Relaxed structures: Fe2Co3

In Fe2Co3, one Co atom in 15 (8-fold site) was replaced by Ni, Cu or Ir. All runs used one cell of 25 atoms, in which the atoms and the lattice relaxed.

Fe2Co3 (I4/mmm), spin-polarized, relaxed in r2SCAN:
{"group": "I4/mmm", "cell": {"a": 2.826, "c": 14.142}, "sites": [["Co", "2a", 0, 0, 0], ["Co", "4e", 0, 0, 0.1991], ["Fe", "4e", 0, 0, 0.3991]]}

Ni substituting for Co (8-fold site) in Fe2Co3 (I4/mmm), 1 in 15, spin-polarized, relaxed in PBEsol:
{"group": "I4/m", "cell": {"a": 6.248, "c": 13.955}, "sites": [["Co", "4e", 0, 0, 0.1961], ["Co", "8h", 0.1023, 0.3004, 0.5], ["Co", "16i", 0.0998, 0.2993, 0.3021], ["Fe", "4e", 0, 0, 0.3989], ["Fe", "16i", 0.1006, 0.3022, 0.102], ["Ni", "2a", 0, 0, 0]]}

Ni substituting for Co (8-fold site) in Fe2Co3 (I4/mmm), 1 in 15, spin-polarized, relaxed in r2SCAN:
{"group": "I4/m", "cell": {"a": 6.324, "c": 14.141}, "sites": [["Co", "4e", 0, 0, 0.1972], ["Co", "8h", 0.1022, 0.3007, 0.5], ["Co", "16i", 0.0998, 0.2995, 0.3012], ["Fe", "4e", 0, 0, 0.3991], ["Fe", "16i", 0.1008, 0.3028, 0.1019], ["Ni", "2a", 0, 0, 0]]}

Cu substituting for Co (8-fold site) in Fe2Co3 (I4/mmm), 1 in 15, spin-polarized, relaxed in PBEsol:
{"group": "I4/m", "cell": {"a": 6.248, "c": 13.983}, "sites": [["Co", "4e", 0, 0, 0.1971], ["Co", "8h", 0.1012, 0.3001, 0.5], ["Co", "16i", 0.0992, 0.2995, 0.3021], ["Cu", "2a", 0, 0, 0], ["Fe", "4e", 0, 0, 0.3988], ["Fe", "16i", 0.1007, 0.3019, 0.102]]}

Cu substituting for Co (8-fold site) in Fe2Co3 (I4/mmm), 1 in 15, spin-polarized, relaxed in r2SCAN:
{"group": "I4/m", "cell": {"a": 6.33, "c": 14.15}, "sites": [["Co", "4e", 0, 0, 0.1982], ["Co", "8h", 0.102, 0.3002, 0.5], ["Co", "16i", 0.1002, 0.2996, 0.3006], ["Cu", "2a", 0, 0, 0], ["Fe", "4e", 0, 0, 0.399], ["Fe", "16i", 0.1008, 0.3026, 0.1018]]}

Ir substituting for Co (8-fold site) in Fe2Co3 (I4/mmm), 1 in 15, spin-polarized, relaxed in PBEsol:
{"group": "I4/m", "cell": {"a": 6.285, "c": 14.04}, "sites": [["Co", "4e", 0, 0, 0.197], ["Co", "8h", 0.1019, 0.2992, 0.5], ["Co", "16i", 0.1006, 0.2983, 0.3015], ["Fe", "4e", 0, 0, 0.3989], ["Fe", "16i", 0.1022, 0.3072, 0.1039], ["Ir", "2a", 0, 0, 0]]}

Ir substituting for Co (8-fold site) in Fe2Co3 (I4/mmm), 1 in 15, spin-polarized, relaxed in r2SCAN:
{"group": "I4/m", "cell": {"a": 6.362, "c": 14.232}, "sites": [["Co", "4e", 0, 0, 0.1987], ["Co", "8h", 0.101, 0.2993, 0.5], ["Co", "16i", 0.1005, 0.2989, 0.3004], ["Fe", "4e", 0, 0, 0.3991], ["Fe", "16i", 0.1021, 0.3067, 0.1033], ["Ir", "2a", 0, 0, 0]]}
